Relaxed structures: Al4P3As

Biaxial strain was applied to Al4P3As in the (0001) plane. Positive strain is tensile. Indices refer to the conventional cell of the ordered crystal (R3m). On the cubic axes of the simpler crystal in which P and As aren't told apart, (0001) is of the type {111}. The atoms and the rest of the lattice relaxed, so that the only stress is the imposed one.

Al4P3As (R3m), relaxed in OFR2 (VASP):
{"group": "R3m", "cell": {"a": 3.898, "c": 38.198}, "sites": [["Al", "3a", 0, 0, 0.0006], ["Al", "3a", 0, 0, 0.2518], ["Al", "3a", 0, 0, 0.4982], ["Al", "3a", 0, 0, 0.7494], ["As", "3a", 0, 0, 0.1877], ["P", "3a", 0, 0, 0.4363], ["P", "3a", 0, 0, 0.6875], ["P", "3a", 0, 0, 0.9386]]}

Al4P3As (R3m), -0.5% biaxial strain in the (0001) plane, relaxed in r2SCAN (VASP):
{"group": "R3m", "cell": {"a": 3.885, "c": 38.364}, "sites": [["Al", "3a", 0, 0, 0.2507], ["Al", "3a", 0, 0, 0.5019], ["Al", "3a", 0, 0, 0.7483], ["Al", "3a", 0, 0, 0.9995], ["As", "3a", 0, 0, 0.8122], ["P", "3a", 0, 0, 0.0613], ["P", "3a", 0, 0, 0.3124], ["P", "3a", 0, 0, 0.5636]]}

Al4P3As (R3m), -0.5% biaxial strain in the (0001) plane, relaxed in PBEsol (VASP):
{"group": "R3m", "cell": {"a": 3.885, "c": 38.374}, "sites": [["Al", "3a", 0, 0, 0.2507], ["Al", "3a", 0, 0, 0.502], ["Al", "3a", 0, 0, 0.7482], ["Al", "3a", 0, 0, 0.9995], ["As", "3a", 0, 0, 0.8121], ["P", "3a", 0, 0, 0.0613], ["P", "3a", 0, 0, 0.3125], ["P", "3a", 0, 0, 0.5637]]}

Al4P3As (R3m), -0.5% biaxial strain in the (0001) plane, relaxed in OFR2 (VASP):
{"group": "R3m", "cell": {"a": 3.879, "c": 38.303}, "sites": [["Al", "3a", 0, 0, 0.2507], ["Al", "3a", 0, 0, 0.5019], ["Al", "3a", 0, 0, 0.7483], ["Al", "3a", 0, 0, 0.9995], ["As", "3a", 0, 0, 0.8122], ["P", "3a", 0, 0, 0.0613], ["P", "3a", 0, 0, 0.3124], ["P", "3a", 0, 0, 0.5636]]}

Al4P3As (R3m), -1% biaxial strain in the (0001) plane, relaxed in r2SCAN (VASP):
{"group": "R3m", "cell": {"a": 3.866, "c": 38.461}, "sites": [["Al", "3a", 0, 0, 0.0004], ["Al", "3a", 0, 0, 0.2516], ["Al", "3a", 0, 0, 0.498], ["Al", "3a", 0, 0, 0.7492], ["As", "3a", 0, 0, 0.1879], ["P", "3a", 0, 0, 0.4365], ["P", "3a", 0, 0, 0.6876], ["P", "3a", 0, 0, 0.9388]]}

Al4P3As (R3m), -1% biaxial strain in the (0001) plane, relaxed in PBEsol (VASP):
{"group": "R3m", "cell": {"a": 3.866, "c": 38.484}, "sites": [["Al", "3a", 0, 0, 0.0004], ["Al", "3a", 0, 0, 0.2517], ["Al", "3a", 0, 0, 0.4979], ["Al", "3a", 0, 0, 0.7492], ["As", "3a", 0, 0, 0.188], ["P", "3a", 0, 0, 0.4364], ["P", "3a", 0, 0, 0.6876], ["P", "3a", 0, 0, 0.9388]]}

Al4P3As (R3m), -1% biaxial strain in the (0001) plane, relaxed in OFR2 (VASP):
{"group": "R3m", "cell": {"a": 3.859, "c": 38.409}, "sites": [["Al", "3a", 0, 0, 0.0004], ["Al", "3a", 0, 0, 0.2516], ["Al", "3a", 0, 0, 0.498], ["Al", "3a", 0, 0, 0.7493], ["As", "3a", 0, 0, 0.188], ["P", "3a", 0, 0, 0.4365], ["P", "3a", 0, 0, 0.6877], ["P", "3a", 0, 0, 0.9388]]}

Al4P3As (R3m), -1.5% biaxial strain in the (0001) plane, relaxed in r2SCAN (VASP):
{"group": "R3m", "cell": {"a": 3.846, "c": 38.561}, "sites": [["Al", "3a", 0, 0, 0.0003], ["Al", "3a", 0, 0, 0.2515], ["Al", "3a", 0, 0, 0.4979], ["Al", "3a", 0, 0, 0.7492], ["As", "3a", 0, 0, 0.188], ["P", "3a", 0, 0, 0.4365], ["P", "3a", 0, 0, 0.6877], ["P", "3a", 0, 0, 0.9389]]}

Al4P3As (R3m), -1.5% biaxial strain in the (0001) plane, relaxed in PBEsol (VASP):
{"group": "R3m", "cell": {"a": 3.846, "c": 38.594}, "sites": [["Al", "3a", 0, 0, 0.0003], ["Al", "3a", 0, 0, 0.2516], ["Al", "3a", 0, 0, 0.4978], ["Al", "3a", 0, 0, 0.7491], ["As", "3a", 0, 0, 0.1881], ["P", "3a", 0, 0, 0.4365], ["P", "3a", 0, 0, 0.6877], ["P", "3a", 0, 0, 0.9389]]}

Al4P3As (R3m), -1.5% biaxial strain in the (0001) plane, relaxed in OFR2 (VASP):
{"group": "R3m", "cell": {"a": 3.84, "c": 38.516}, "sites": [["Al", "3a", 0, 0, 0.2508], ["Al", "3a", 0, 0, 0.5021], ["Al", "3a", 0, 0, 0.7485], ["Al", "3a", 0, 0, 0.9998], ["As", "3a", 0, 0, 0.8119], ["P", "3a", 0, 0, 0.0611], ["P", "3a", 0, 0, 0.3122], ["P", "3a", 0, 0, 0.5634]]}

Al4P3As (R3m), -1.5% biaxial strain in the (0001) plane, other dimensions held, relaxed in r2SCAN (VASP):
{"group": "R3m", "cell": {"a": 3.846, "c": 38.267}, "sites": [["Al", "3a", 0, 0, 0.0004], ["Al", "3a", 0, 0, 0.2516], ["Al", "3a", 0, 0, 0.498], ["Al", "3a", 0, 0, 0.7492], ["As", "3a", 0, 0, 0.188], ["P", "3a", 0, 0, 0.4365], ["P", "3a", 0, 0, 0.6876], ["P", "3a", 0, 0, 0.9388]]}

Al4P3As (R3m), -1.5% biaxial strain in the (0001) plane, other dimensions held, relaxed in PBEsol (VASP):
{"group": "R3m", "cell": {"a": 3.846, "c": 38.267}, "sites": [["Al", "3a", 0, 0, 0.0004], ["Al", "3a", 0, 0, 0.2517], ["Al", "3a", 0, 0, 0.4979], ["Al", "3a", 0, 0, 0.7492], ["As", "3a", 0, 0, 0.188], ["P", "3a", 0, 0, 0.4364], ["P", "3a", 0, 0, 0.6876], ["P", "3a", 0, 0, 0.9388]]}

Al4P3As (R3m), -1.5% biaxial strain in the (0001) plane, other dimensions held, relaxed in OFR2 (VASP):
{"group": "R3m", "cell": {"a": 3.84, "c": 38.197}, "sites": [["Al", "3a", 0, 0, 0.2507], ["Al", "3a", 0, 0, 0.5021], ["Al", "3a", 0, 0, 0.7484], ["Al", "3a", 0, 0, 0.9996], ["As", "3a", 0, 0, 0.812], ["P", "3a", 0, 0, 0.0612], ["P", "3a", 0, 0, 0.3123], ["P", "3a", 0, 0, 0.5636]]}
